Relaxed structures from a DFT study of N on O's site in ZrO2 (P42/nmc)

They can include metastable forms and reference structures, such as a clean host or a free molecule. Learned potentials proposed many of the starting structures, and made any amorphous part.

A periodic cell (NO95Zr48, charge -1), relaxed in r2SCAN:
144
Lattice="0 -7.2017 10.4544 7.2017 -10.8025 0 7.2017 10.8025 0" pbc="T T T"
N 0.9 0.9 0.179
O 4.468 -6.287 0.279
O 8.104 -6.33 0.262
O 4.535 -2.716 0.281
O 8.103 -2.714 0.285
O 11.67 -2.715 0.281
O 4.544 0.899 0.294
O 8.102 0.9 0.287
O 11.658 0.901 0.295
O 4.534 4.515 0.28
O 8.1 4.514 0.271
O 8.098 8.131 0.256
Zr 8.102 -8.17 1.275
Zr 4.503 -4.501 1.314
Zr 8.103 -4.531 1.306
Zr 11.702 -4.501 1.312
Zr 4.497 -0.905 1.306
Zr 8.102 -0.904 1.307
Zr 11.708 -0.904 1.305
Zr 0.901 -0.834 1.275
Zr 4.495 2.705 1.304
Zr 8.102 2.708 1.3
Zr 11.709 2.705 1.304
Zr 8.101 6.331 1.3
O 6.304 -8.102 2.348
O 9.9 -8.102 2.347
O 2.705 -4.506 2.337
O 6.298 -4.495 2.342
O 9.906 -4.496 2.342
O 2.699 -0.902 2.346
O 6.304 -0.902 2.345
O 9.9 -0.902 2.345
O 13.505 -0.903 2.345
O 6.303 2.704 2.341
O 9.9 2.704 2.342
O 6.297 6.297 2.338
O 8.101 -9.903 2.892
O 4.505 -6.303 2.893
O 8.102 -6.25 2.908
O 0.9 -2.754 2.9
O 4.499 -2.7 2.895
O 8.102 -2.705 2.898
O 11.705 -2.7 2.895
O 4.501 0.901 2.898
O 8.102 0.901 2.891
O 11.703 0.899 2.898
O 4.497 4.499 2.893
O 8.101 4.505 2.871
Zr 6.297 -9.897 3.924
Zr 2.694 -6.303 3.91
Zr 6.307 -6.303 3.922
Zr 9.897 -6.303 3.922
Zr 2.695 -2.698 3.918
Zr 6.303 -2.705 3.924
Zr 9.902 -2.705 3.923
Zr 13.509 -2.698 3.918
Zr 2.704 0.905 3.924
Zr 6.303 0.898 3.92
Zr 9.9 0.897 3.92
Zr 6.307 4.5 3.909
O 6.296 -11.701 4.957
O 6.302 -8.1 4.962
O 9.901 -8.1 4.961
O 2.698 -4.502 4.952
O 6.302 -4.504 4.959
O 9.902 -4.504 4.959
O 13.506 -4.503 4.953
O 2.705 -0.898 4.958
O 6.299 -0.902 4.956
O 9.906 -0.903 4.957
O 6.306 2.701 4.953
O 9.898 2.701 4.954
O 4.497 -9.898 5.511
O 8.101 -9.9 5.505
O 4.493 -6.302 5.507
O 8.102 -6.305 5.512
O 11.71 -6.303 5.507
O 0.9 -2.691 5.499
O 4.501 -2.705 5.51
O 8.102 -2.703 5.506
O 11.703 -2.706 5.51
O 4.505 0.905 5.51
O 8.102 0.894 5.495
O 8.102 4.501 5.457
Zr 8.102 -11.7 6.539
Zr 4.496 -8.093 6.55
Zr 8.102 -8.101 6.547
Zr 0.901 -4.507 6.512
Zr 4.496 -4.508 6.548
Zr 8.102 -4.505 6.544
Zr 11.709 -4.509 6.547
Zr 4.5 -0.901 6.534
Zr 8.101 -0.902 6.537
Zr 11.704 -0.902 6.534
Zr 8.102 2.707 6.513
Zr 11.707 -8.094 6.55
O 6.301 -11.699 7.568
O 9.903 -11.699 7.568
O 2.689 -8.115 7.568
O 6.3 -8.106 7.574
O 9.903 -8.106 7.573
O 2.689 -4.485 7.567
O 6.3 -4.497 7.571
O 9.904 -4.497 7.571
O 13.515 -4.489 7.568
O 6.3 -0.903 7.566
O 9.903 -0.904 7.566
O 6.313 2.685 7.568
O 0.901 -6.302 8.015
O 8.101 -13.492 8.109
O 4.504 -9.907 8.121
O 8.102 -9.905 8.121
O 4.498 -6.302 8.12
O 8.102 -6.301 8.123
O 11.705 -6.304 8.12
O 4.503 -2.696 8.12
O 8.101 -2.699 8.115
O 11.701 -2.696 8.12
O 4.498 0.896 8.121
O 8.102 0.887 8.105
Zr 6.303 -13.505 9.144
Zr 2.699 -9.901 9.142
Zr 2.699 -2.703 9.144
Zr 6.304 0.902 9.143
Zr 6.302 -9.909 9.159
Zr 9.902 -9.908 9.16
Zr 2.632 -6.303 9.175
Zr 6.286 -6.302 9.152
Zr 9.918 -6.302 9.152
Zr 13.573 -6.3 9.174
Zr 6.303 -2.695 9.156
Zr 9.9 -2.694 9.155
O 6.22 -15.285 10.18
O 6.314 -11.718 10.185
O 9.892 -11.717 10.185
O 2.782 -8.122 10.179
O 6.317 -8.109 10.181
O 9.888 -8.108 10.181
O 13.417 -8.12 10.177
O 2.785 -4.483 10.178
O 6.316 -4.495 10.178
O 9.886 -4.494 10.178
O 6.312 -0.887 10.182
O 9.889 -0.886 10.182

A periodic cell (NO95Zr48, charge +1), relaxed in r2SCAN:
144
Lattice="0 -7.2017 10.4544 7.2017 -10.8025 0 7.2017 10.8025 0" pbc="T T T"
O 8.107 -6.306 0.243
N 0.901 0.9 0.221
O 8.097 8.1 0.244
O 4.449 -6.274 0.268
O 4.553 -2.732 0.26
O 8.101 -2.703 0.254
O 11.653 -2.73 0.259
O 4.524 0.9 0.27
O 8.101 0.903 0.255
O 11.679 0.899 0.269
O 4.551 4.528 0.268
O 8.103 4.501 0.309
Zr 8.103 -8.076 1.302
Zr 4.493 -4.502 1.314
Zr 8.102 -4.491 1.3
Zr 11.711 -4.501 1.312
Zr 0.898 -0.929 1.299
Zr 4.491 -0.942 1.313
Zr 8.1 -0.914 1.302
Zr 11.709 -0.943 1.313
Zr 4.501 2.741 1.322
Zr 8.103 2.704 1.33
Zr 11.704 2.74 1.322
Zr 8.101 6.299 1.327
O 6.295 -4.503 2.337
O 9.91 -4.502 2.337
O 6.306 -0.906 2.337
O 9.897 -0.904 2.337
O 6.304 -8.078 2.358
O 9.899 -8.079 2.358
O 2.706 -4.507 2.352
O 2.695 -0.921 2.355
O 13.509 -0.92 2.355
O 6.304 2.704 2.355
O 9.898 2.705 2.354
O 6.294 6.296 2.351
O 8.101 -9.897 2.816
O 4.494 -6.315 2.884
O 8.103 -6.265 2.882
O 0.899 -2.734 2.873
O 4.499 -2.688 2.871
O 8.102 -2.715 2.872
O 11.704 -2.688 2.871
O 4.495 0.893 2.865
O 8.101 0.894 2.862
O 11.707 0.9 2.865
O 4.508 4.489 2.885
O 8.101 4.506 2.972
Zr 6.299 -9.887 3.896
Zr 6.306 -6.303 3.916
Zr 9.899 -6.302 3.918
Zr 2.696 -2.674 3.91
Zr 6.297 -2.719 3.911
Zr 9.906 -2.719 3.912
Zr 13.504 -2.676 3.912
Zr 2.701 0.918 3.896
Zr 6.296 0.872 3.897
Zr 9.906 0.874 3.898
Zr 2.715 -6.304 3.959
Zr 6.287 4.499 3.96
O 6.282 -0.927 4.948
O 9.924 -0.926 4.948
O 6.285 -11.675 4.951
O 6.272 -8.095 4.958
O 9.926 -8.095 4.958
O 2.657 -4.476 4.967
O 6.273 -4.51 4.96
O 9.934 -4.509 4.961
O 13.545 -4.477 4.967
O 2.714 -0.871 4.95
O 6.343 2.668 4.963
O 9.857 2.67 4.963
O 8.1 -9.884 5.447
O 4.474 -9.892 5.489
O 4.447 -6.302 5.49
O 8.101 -6.302 5.483
O 11.755 -6.303 5.49
O 4.474 -2.711 5.493
O 8.103 -2.718 5.479
O 11.731 -2.71 5.494
O 0.899 -2.629 5.459
O 8.101 0.826 5.456
O 4.526 0.91 5.488
O 8.1 4.498 5.703
Zr 8.101 -11.641 6.537
Zr 4.483 -8.099 6.541
Zr 8.102 -8.107 6.519
Zr 11.722 -8.1 6.541
Zr 4.481 -4.508 6.544
Zr 8.099 -4.503 6.528
Zr 11.719 -4.507 6.544
Zr 0.9 -4.396 6.476
Zr 8.101 -0.953 6.546
Zr 4.501 -0.898 6.496
Zr 11.702 -0.896 6.499
Zr 8.101 2.589 6.476
O 6.284 -11.675 7.562
O 9.92 -11.673 7.561
O 6.314 -8.153 7.555
O 9.89 -8.154 7.554
O 2.636 -7.916 7.593
O 2.638 -4.689 7.593
O 13.566 -4.688 7.594
O 6.313 -4.452 7.562
O 9.887 -4.453 7.562
O 6.282 -0.93 7.565
O 9.919 -0.929 7.567
O 6.364 2.886 7.592
O 8.104 -13.519 8.065
O 8.102 -9.931 8.095
O 4.454 -9.844 8.098
O 4.627 -6.303 8.072
O 8.101 -6.304 8.074
O 11.576 -6.302 8.071
O 4.457 -2.764 8.101
O 11.748 -2.764 8.104
O 8.1 -2.673 8.128
O 8.1 0.912 8.068
O 4.546 0.96 8.095
Zr 6.29 -9.901 9.128
Zr 9.915 -9.899 9.126
Zr 6.284 -2.707 9.141
Zr 9.917 -2.706 9.142
Zr 6.317 -13.498 9.158
Zr 2.686 -9.915 9.159
O 0.9 -6.3 9.2
Zr 2.956 -6.301 9.23
Zr 6.365 -6.3 9.171
Zr 9.838 -6.298 9.17
Zr 13.247 -6.302 9.229
Zr 2.686 -2.694 9.16
Zr 6.314 0.887 9.16
O 6.209 -15.26 10.213
O 6.323 -11.719 10.173
O 9.887 -11.716 10.171
O 2.792 -8.149 10.211
O 6.313 -8.103 10.174
O 9.895 -8.103 10.175
O 13.413 -8.148 10.212
O 2.793 -4.457 10.214
O 6.307 -4.502 10.186
O 9.892 -4.502 10.185
O 6.315 -0.889 10.18
O 9.883 -0.887 10.182

A periodic cell (NO95Zr48, charge +3), relaxed in r2SCAN:
144
Lattice="0 -7.2017 10.4544 7.2017 -10.8025 0 7.2017 10.8025 0" pbc="T T T"
O 4.651 -6.412 0.245
O 4.411 -2.693 0.24
O 8.104 -2.7 0.206
O 4.555 0.921 0.171
O 8.107 0.872 0.24
O 11.728 0.898 0.194
O 8.055 -6.203 0.259
O 11.805 -2.659 0.269
O 4.487 4.459 0.254
O 8.108 4.476 0.264
O 8.172 8.016 0.27
N 2.076 -0.022 0.474
Zr 4.485 -4.567 1.239
Zr 4.719 -0.912 1.248
Zr 11.699 -4.502 1.303
Zr 8.054 -4.433 1.307
Zr 8.149 -0.918 1.272
Zr 11.617 -0.876 1.256
Zr 4.502 2.681 1.291
Zr 8.071 2.67 1.302
Zr 11.658 2.654 1.344
Zr 8.097 6.216 1.323
Zr 8.076 -7.916 1.383
Zr 0.598 -1.151 1.488
O 2.65 -0.509 1.728
O 9.854 -4.582 2.296
O 6.243 -4.437 2.338
O 9.874 2.729 2.332
O 9.909 -8.127 2.359
O 6.251 -8.037 2.373
O 2.693 -4.447 2.37
O 6.394 -0.905 2.357
O 9.901 -0.918 2.357
O 6.279 2.682 2.35
O 6.324 6.343 2.361
O 13.271 -0.984 2.482
O 7.98 -9.951 2.694
O 4.452 -6.263 2.84
O 4.509 0.822 2.845
O 11.662 0.949 2.843
O 8.072 -6.345 2.85
O 11.626 -2.86 2.899
O 8.09 -2.726 2.853
O 0.894 -2.616 2.928
O 4.42 -2.472 2.854
O 8.102 0.916 2.868
O 4.513 4.52 2.863
O 8.081 4.501 2.899
Zr 2.656 0.962 3.846
Zr 6.261 -9.922 3.917
Zr 2.688 -6.354 3.918
Zr 6.244 -6.324 3.919
Zr 9.921 -6.28 3.898
Zr 6.256 -2.686 3.893
Zr 9.859 -2.71 3.923
Zr 6.288 0.899 3.913
Zr 9.875 0.881 3.933
Zr 2.703 -2.846 3.99
Zr 13.4 -2.758 3.971
Zr 6.283 4.473 3.953
O 2.58 -0.912 4.654
O 9.866 -8.088 4.934
O 6.247 -4.482 4.934
O 9.9 2.674 4.934
O 6.334 -11.727 4.987
O 6.297 -8.126 4.952
O 2.699 -4.594 5.019
O 9.887 -4.502 4.957
O 13.476 -4.539 5.007
O 6.266 -0.899 4.965
O 9.884 -0.922 4.97
O 6.245 2.669 4.974
O 8.099 -9.896 5.398
O 4.535 -6.334 5.44
O 4.515 -9.941 5.461
O 8.051 -6.291 5.458
O 11.664 -6.316 5.463
O 0.929 -2.769 5.518
O 4.431 -2.703 5.463
O 8.066 -2.703 5.467
O 11.717 -2.707 5.486
O 4.405 0.878 5.458
O 8.096 0.892 5.494
O 8.06 4.466 5.564
Zr 8.088 -11.711 6.449
Zr 4.528 -8.133 6.502
Zr 8.091 -8.109 6.483
Zr 11.685 -8.132 6.5
Zr 4.553 -4.528 6.493
Zr 8.095 -4.506 6.496
Zr 11.69 -4.519 6.518
Zr 4.548 -0.9 6.516
Zr 8.108 -0.917 6.522
Zr 11.732 -0.917 6.548
Zr 0.901 -4.528 6.59
Zr 8.129 2.664 6.576
O 9.906 -11.705 7.452
O 2.751 -8.052 7.496
O 9.882 -8.134 7.545
O 6.329 -11.751 7.577
O 6.315 -8.141 7.572
O 2.75 -4.521 7.584
O 6.33 -4.46 7.559
O 9.882 -4.489 7.563
O 13.471 -4.543 7.62
O 6.314 -0.857 7.58
O 9.906 -0.877 7.586
O 6.287 2.722 7.603
O 8.1 -9.944 8.039
O 4.602 -6.263 8.007
O 11.64 -6.311 8.037
O 8.123 -13.564 8.116
O 4.51 -9.939 8.074
O 8.104 -6.308 8.066
O 4.517 -2.683 8.088
O 8.112 -2.662 8.092
O 11.714 -2.716 8.101
O 4.52 0.906 8.093
O 8.119 0.927 8.119
O 0.921 -6.3 8.268
Zr 13.409 -6.331 9.046
Zr 2.836 -6.161 9.031
Zr 2.72 -10.066 9.127
Zr 6.316 -9.937 9.086
Zr 9.892 -9.912 9.063
Zr 6.333 -6.297 9.129
Zr 9.867 -6.314 9.114
Zr 9.905 -2.785 9.101
Zr 2.725 -2.686 9.133
Zr 6.307 -2.708 9.135
Zr 6.339 -13.557 9.166
Zr 6.311 0.885 9.154
O 2.658 -8.052 9.939
O 9.979 -11.675 10.127
O 6.634 -15.491 10.234
O 6.232 -11.694 10.165
O 6.291 -8.129 10.191
O 9.915 -8.12 10.171
O 2.562 -4.481 10.219
O 6.347 -4.505 10.175
O 9.904 -4.534 10.182
O 9.985 -1.015 10.194
O 6.291 -0.918 10.19
O 13.664 -8.031 10.277

A periodic cell (NO95Zr48, atomic moments summing to 0.7 μB), relaxed in r2SCAN:
144
Lattice="0 -7.2017 10.4544 7.2017 -10.8025 0 7.2017 10.8025 0" pbc="T T T"
N 0.901 0.9 0.217
O 4.482 -6.289 0.267
O 8.109 -6.305 0.269
O 4.519 -2.713 0.27
O 8.107 -2.706 0.273
O 11.727 -2.682 0.269
O 4.534 0.897 0.272
O 8.101 0.9 0.272
O 11.668 0.903 0.271
O 4.478 4.483 0.269
O 8.096 4.506 0.263
O 8.091 8.106 0.264
Zr 8.08 -8.084 1.335
Zr 4.502 -4.502 1.312
Zr 8.103 -4.502 1.308
Zr 11.702 -4.501 1.298
Zr 0.922 -0.92 1.335
Zr 4.51 -0.905 1.297
Zr 8.104 -0.902 1.304
Zr 11.705 -0.887 1.31
Zr 4.497 2.687 1.31
Zr 8.097 2.704 1.3
Zr 11.694 2.705 1.294
Zr 8.1 6.301 1.302
O 6.287 -8.101 2.349
O 2.699 -4.5 2.34
O 6.303 -4.501 2.344
O 9.904 -4.503 2.338
O 6.305 -0.9 2.342
O 9.904 -0.899 2.343
O 13.506 -0.912 2.349
O 6.299 2.7 2.341
O 9.898 2.699 2.337
O 6.3 6.305 2.333
O 9.899 -8.092 2.351
O 2.715 -0.902 2.351
O 8.101 -9.903 2.909
O 4.499 -6.3 2.883
O 8.095 -6.29 2.896
O 0.907 -2.713 2.891
O 4.504 -2.703 2.888
O 8.104 -2.702 2.884
O 11.699 -2.706 2.882
O 4.498 0.905 2.886
O 8.101 0.901 2.881
O 11.705 0.895 2.883
O 4.503 4.508 2.881
O 8.099 4.503 2.865
Zr 6.299 -9.903 3.93
Zr 2.696 -6.304 3.908
Zr 6.293 -6.298 3.926
Zr 9.906 -6.305 3.918
Zr 2.708 -2.701 3.926
Zr 6.304 -2.7 3.92
Zr 9.904 -2.702 3.919
Zr 13.501 -2.695 3.915
Zr 2.702 0.901 3.932
Zr 6.303 0.898 3.918
Zr 9.901 0.899 3.917
Zr 6.302 4.505 3.909
O 13.504 -4.5 4.948
O 6.299 -11.702 4.962
O 6.302 -8.101 4.961
O 9.902 -8.102 4.964
O 2.702 -4.504 4.955
O 6.299 -4.5 4.959
O 9.903 -4.502 4.955
O 2.701 -0.9 4.963
O 6.299 -0.901 4.956
O 9.904 -0.901 4.953
O 6.301 2.701 4.952
O 9.902 2.7 4.95
O 4.5 -9.902 5.497
O 8.102 -9.901 5.509
O 4.499 -6.301 5.495
O 8.101 -6.302 5.501
O 11.703 -6.303 5.492
O 0.901 -2.696 5.497
O 4.5 -2.7 5.502
O 8.1 -2.701 5.497
O 11.704 -2.7 5.494
O 4.501 0.901 5.502
O 8.099 0.897 5.491
O 8.103 4.501 5.456
Zr 8.104 -11.703 6.538
Zr 4.508 -8.101 6.529
Zr 8.103 -8.099 6.541
Zr 11.7 -8.101 6.535
Zr 0.905 -4.506 6.512
Zr 4.503 -4.502 6.536
Zr 8.101 -4.504 6.535
Zr 11.696 -4.503 6.525
Zr 4.5 -0.9 6.538
Zr 8.099 -0.901 6.531
Zr 11.702 -0.901 6.531
Zr 8.094 2.705 6.51
O 6.301 -11.704 7.571
O 9.903 -11.706 7.575
O 2.696 -8.097 7.56
O 6.302 -8.106 7.572
O 9.904 -8.102 7.573
O 2.701 -4.497 7.568
O 6.301 -4.501 7.57
O 9.902 -4.498 7.567
O 13.505 -4.498 7.56
O 6.301 -0.897 7.57
O 9.901 -0.899 7.566
O 6.301 2.692 7.567
O 0.896 -6.301 8.022
O 8.103 -13.508 8.114
O 4.503 -9.902 8.108
O 8.106 -9.906 8.116
O 4.506 -6.307 8.103
O 8.102 -6.301 8.116
O 11.7 -6.296 8.102
O 4.496 -2.705 8.117
O 8.097 -2.697 8.107
O 11.699 -2.698 8.106
O 4.504 0.903 8.117
O 8.103 0.905 8.108
Zr 6.296 -13.493 9.14
Zr 2.705 -9.912 9.141
Zr 6.305 -9.906 9.148
Zr 2.676 -6.345 9.098
Zr 13.526 -6.26 9.101
Zr 6.298 -2.699 9.147
Zr 9.898 -2.697 9.143
Zr 6.31 0.919 9.15
Zr 9.906 -9.903 9.151
Zr 6.299 -6.3 9.152
Zr 9.905 -6.303 9.15
Zr 2.692 -2.717 9.155
O 6.246 -15.287 10.174
O 6.31 -11.708 10.185
O 9.912 -11.705 10.181
O 2.756 -8.121 10.176
O 6.312 -8.109 10.182
O 9.896 -8.106 10.185
O 13.529 -8.046 10.189
O 2.674 -4.556 10.19
O 6.307 -4.497 10.182
O 9.891 -4.494 10.178
O 6.291 -0.898 10.176
O 9.894 -0.896 10.182

A periodic cell (NO95Zr48, charge +2, atomic moments summing to 0.7 μB), relaxed in r2SCAN:
144
Lattice="0 -7.2017 10.4544 7.2017 -10.8025 0 7.2017 10.8025 0" pbc="T T T"
O 8.102 -6.082 0.174
O 8.101 -2.655 0.21
O 4.406 0.901 0.236
O 8.102 0.902 0.238
O 11.796 0.899 0.236
O 8.104 4.455 0.244
O 8.102 7.879 0.185
O 4.624 -6.366 0.255
O 4.379 -2.636 0.255
O 11.827 -2.635 0.26
O 4.373 4.435 0.261
Zr 8.104 -7.752 1.327
Zr 4.502 -4.5 1.256
Zr 11.706 -4.501 1.257
Zr 8.105 -4.365 1.326
Zr 0.903 -1.252 1.334
Zr 4.488 -0.889 1.32
Zr 8.103 -0.881 1.301
Zr 11.721 -0.886 1.323
Zr 4.493 2.686 1.325
Zr 8.106 2.673 1.315
Zr 11.72 2.691 1.322
Zr 8.104 6.168 1.348
N 8.103 -9.902 1.468
O 2.699 -4.524 2.336
O 6.308 -4.478 2.322
O 9.9 -4.48 2.323
O 6.294 -0.892 2.329
O 9.913 -0.892 2.33
O 6.298 2.689 2.339
O 9.913 2.688 2.339
O 6.308 6.281 2.336
O 6.303 -8.058 2.378
O 9.905 -8.055 2.377
O 2.704 -0.937 2.385
O 13.506 -0.939 2.387
O 8.104 -9.901 2.855
O 4.491 -6.282 2.861
O 8.104 -6.249 2.854
O 0.904 -2.751 2.865
O 4.51 -2.722 2.861
O 8.105 -2.666 2.851
O 11.699 -2.724 2.864
O 4.511 0.904 2.868
O 8.104 0.896 2.856
O 11.698 0.896 2.869
O 4.516 4.522 2.864
O 8.104 4.471 2.907
Zr 2.721 -6.3 3.936
Zr 6.274 -6.299 3.913
Zr 9.934 -6.3 3.913
Zr 2.735 -2.711 3.925
Zr 6.297 -2.693 3.907
Zr 9.911 -2.694 3.909
Zr 13.475 -2.71 3.926
Zr 6.324 0.906 3.92
Zr 9.886 0.906 3.921
Zr 6.287 4.502 3.937
Zr 6.207 -9.915 3.983
Zr 2.8 0.889 3.983
O 6.309 -4.492 4.939
O 9.902 -4.492 4.941
O 6.296 -0.89 4.949
O 6.298 -11.714 4.979
O 6.294 -8.101 4.965
O 9.914 -8.101 4.965
O 2.705 -4.506 4.963
O 13.499 -4.507 4.965
O 2.709 -0.913 4.976
O 9.915 -0.889 4.951
O 6.28 2.692 4.966
O 9.925 2.693 4.964
O 8.105 -9.91 5.411
O 4.547 -9.909 5.47
O 4.517 -6.298 5.462
O 8.106 -6.306 5.466
O 11.688 -6.298 5.465
O 0.9 -2.711 5.477
O 4.505 -2.699 5.469
O 8.106 -2.69 5.469
O 11.705 -2.698 5.471
O 4.46 0.893 5.47
O 8.104 0.914 5.47
O 8.101 4.497 5.579
Zr 8.104 -11.709 6.51
Zr 4.516 -8.095 6.522
Zr 8.104 -8.113 6.493
Zr 11.691 -8.094 6.522
Zr 4.516 -4.496 6.51
Zr 8.105 -4.497 6.495
Zr 11.692 -4.495 6.51
Zr 4.502 -0.914 6.547
Zr 8.104 -0.896 6.517
Zr 11.705 -0.915 6.546
Zr 0.902 -4.478 6.567
Zr 8.104 2.686 6.574
O 6.313 -11.724 7.57
O 9.894 -11.728 7.571
O 2.728 -8.067 7.58
O 6.32 -8.121 7.558
O 9.889 -8.121 7.558
O 2.735 -4.533 7.578
O 6.315 -4.487 7.553
O 9.894 -4.486 7.553
O 13.473 -4.532 7.578
O 6.314 -0.875 7.565
O 9.894 -0.875 7.566
O 6.276 2.734 7.582
O 8.103 -13.549 8.077
O 4.496 -9.898 8.084
O 8.104 -9.919 8.058
O 4.555 -6.311 8.057
O 8.104 -6.303 8.081
O 11.653 -6.311 8.06
O 4.503 -2.695 8.083
O 8.104 -2.687 8.09
O 11.706 -2.694 8.084
O 4.507 0.9 8.084
O 8.103 0.945 8.082
O 0.901 -6.301 8.299
Zr 6.306 -13.485 9.143
Zr 2.7 -9.922 9.146
Zr 6.303 -9.874 9.104
Zr 9.903 -9.874 9.104
Zr 2.792 -6.302 9.094
Zr 6.334 -6.301 9.13
Zr 9.875 -6.302 9.131
Zr 13.415 -6.3 9.095
Zr 2.7 -2.686 9.144
Zr 6.303 -2.732 9.113
Zr 9.906 -2.732 9.114
Zr 6.303 0.883 9.147
O 6.536 -15.347 10.196
O 6.191 -11.638 10.158
O 10.011 -11.637 10.161
O 2.465 -8.059 10.198
O 6.267 -8.086 10.179
O 9.936 -8.087 10.18
O 2.457 -4.549 10.192
O 6.265 -4.517 10.183
O 9.939 -4.518 10.183
O 6.19 -0.968 10.162
O 10.015 -0.966 10.162
O 6.543 2.747 10.199

A periodic cell (NO95Zr48, charge +5), relaxed in r2SCAN:
144
Lattice="0 -7.2017 10.4544 7.2017 -10.8025 0 7.2017 10.8025 0" pbc="T T T"
O 1.966 -0.063 0.021
O 4.421 0.782 0.139
O 8.051 -6.202 0.249
O 8.125 -2.706 0.226
O 4.133 -2.512 0.232
O 11.648 0.919 0.222
O 8.264 8.154 0.246
O 4.553 -6.318 0.275
O 11.769 -2.64 0.269
O 8.089 0.898 0.276
O 4.526 4.517 0.258
O 7.996 4.464 0.329
Zr 4.462 -4.461 1.301
Zr 11.703 -4.473 1.315
Zr 8.105 -4.43 1.333
Zr 8.137 -0.937 1.317
Zr 11.666 -0.882 1.347
Zr 4.5 2.724 1.301
Zr 8.081 6.258 1.325
Zr 8.054 -7.91 1.405
Zr 4.602 -0.911 1.44
Zr 8.108 2.705 1.395
Zr 11.671 2.744 1.362
Zr 0.783 -1.125 1.62
O 9.886 -8.131 2.347
O 6.309 -4.533 2.347
O 6.266 -8.05 2.415
O 9.889 -4.567 2.355
O 2.676 -4.415 2.355
O 2.713 -0.982 2.358
O 6.366 -0.897 2.421
O 9.904 -0.9 2.382
O 6.286 2.682 2.38
O 9.899 2.725 2.423
O 6.288 6.284 2.377
O 13.386 -0.966 2.511
O 8.052 -9.947 2.699
O 4.572 -2.701 2.836
O 4.507 0.868 2.834
O 8.095 -6.365 2.865
O 4.448 -6.242 2.863
O 11.658 -2.768 2.884
O 0.845 -2.706 2.913
O 8.124 -2.712 2.856
O 8.12 0.916 2.89
O 11.697 0.921 2.853
O 4.502 4.447 2.856
O 8.102 4.509 2.985
Zr 6.27 -9.882 3.939
Zr 6.241 -6.282 3.908
Zr 9.919 -6.295 3.926
Zr 2.754 -2.679 3.914
Zr 6.344 -2.687 3.935
Zr 2.679 0.922 3.866
Zr 6.322 0.908 3.94
Zr 9.903 0.887 3.949
Zr 6.259 4.496 3.941
Zr 2.705 -6.292 4.019
Zr 9.901 -2.701 3.954
Zr 13.413 -2.7 3.998
O 2.696 -0.851 4.946
O 6.292 -11.671 5.024
O 6.263 -8.074 4.994
O 9.932 -8.105 4.952
O 6.263 -4.49 4.969
O 9.956 -4.507 4.987
O 13.57 -4.513 5.009
O 2.674 -4.45 4.973
O 6.326 -0.905 4.995
O 9.963 -0.919 4.991
O 6.403 2.699 5.022
O 9.891 2.671 5.065
O 8.093 -9.869 5.393
O 4.485 -2.649 5.436
O 4.525 -9.889 5.471
O 4.464 -6.287 5.456
O 8.112 -6.287 5.467
O 11.751 -6.311 5.467
O 8.12 -2.709 5.477
O 11.761 -2.711 5.505
O 0.898 -2.627 5.46
O 8.128 0.847 5.479
O 4.546 0.923 5.47
O 8.206 4.509 5.784
Zr 8.134 -11.637 6.507
Zr 4.56 -8.102 6.509
Zr 8.125 -8.094 6.494
Zr 11.719 -8.105 6.536
Zr 8.127 -4.503 6.522
Zr 11.698 -4.51 6.539
Zr 0.886 -4.364 6.482
Zr 4.604 -4.43 6.475
Zr 4.523 -0.869 6.512
Zr 11.759 -0.879 6.535
Zr 8.132 2.601 6.514
Zr 8.071 -0.947 6.569
O 6.382 -4.271 7.538
O 6.349 -11.733 7.612
O 9.942 -11.672 7.583
O 6.348 -8.185 7.597
O 9.89 -8.166 7.557
O 2.722 -4.666 7.559
O 13.522 -4.691 7.619
O 9.881 -4.433 7.601
O 6.275 -0.917 7.605
O 9.934 -0.851 7.606
O 6.375 2.951 7.671
O 2.751 -7.907 7.786
O 4.827 -6.206 7.931
O 11.506 -6.294 8.033
O 8.126 -13.582 8.094
O 4.511 -9.904 8.065
O 8.134 -9.947 8.065
O 8.088 -6.292 8.074
O 4.454 -2.762 8.09
O 11.752 -2.748 8.108
O 4.591 1.013 8.111
O 8.097 0.956 8.071
O 8.144 -2.571 8.16
Zr 3.154 -6.129 8.918
O 0.927 -6.181 8.982
Zr 2.714 -10.112 9.088
Zr 6.354 -9.889 9.072
Zr 9.943 -9.879 9.11
Zr 13.132 -6.248 9.147
Zr 9.941 -2.77 9.134
Zr 6.303 -2.695 9.146
Zr 6.312 -13.46 9.207
Zr 9.797 -6.288 9.203
Zr 2.71 -2.643 9.167
Zr 6.341 0.968 9.219
Zr 6.423 -6.364 9.255
O 9.965 -11.67 10.19
O 6.138 -11.606 10.2
O 9.886 -8.095 10.207
O 6.203 -4.557 10.185
O 2.66 -4.503 10.223
O 9.869 -4.499 10.249
O 9.911 -1.002 10.211
O 6.364 -0.828 10.205
O 6.373 -15.343 10.272
O 6.309 -8.156 10.271
N 1.057 -6.394 10.252
O 13.613 -7.983 10.351
